Relaxed structures: CuAlO2

In CuAlO2, every Cu atom was replaced by Li, Ag or Au. Each began in the structure of CuAlO2, and the atoms and the lattice relaxed within its symmetry.

LiAlO2 (P63/mmc), unstable to distortion according to a learned potential, relaxed in PBEsol (VASP):
{"group": "P6_3/mmc", "cell": {"a": 2.871, "c": 10.958}, "sites": [["Al", "2a", 0, 0, 0], ["Li", "2c", "1/3", "2/3", 0.25], ["O", "4f", "1/3", "2/3", 0.0897]]}
